Relaxed structures: NbPt2Te6

In NbPt2Te6, every Pt atom was replaced by Zr or Sn. Each began in the structure of NbPt2Te6, and the atoms and the lattice relaxed within its symmetry.

NbSn2Te6 (C2/m), held on the lattice of NbPt2Te6, relaxed in PBEsol (VASP):
{"group": "C2/m", "cell": {"a": 20.463, "b": 3.933, "c": 5.71, "beta": 90.17}, "sites": [["Nb", "2a", 0, 0, 0], ["Sn", "4i", 0.1693, 0.5, 0.0068], ["Te", "4i", 0.0509, 0.5, 0.7135], ["Te", "4i", 0.1023, 0, 0.2915], ["Te", "4i", 0.2195, 0, 0.6866]]}
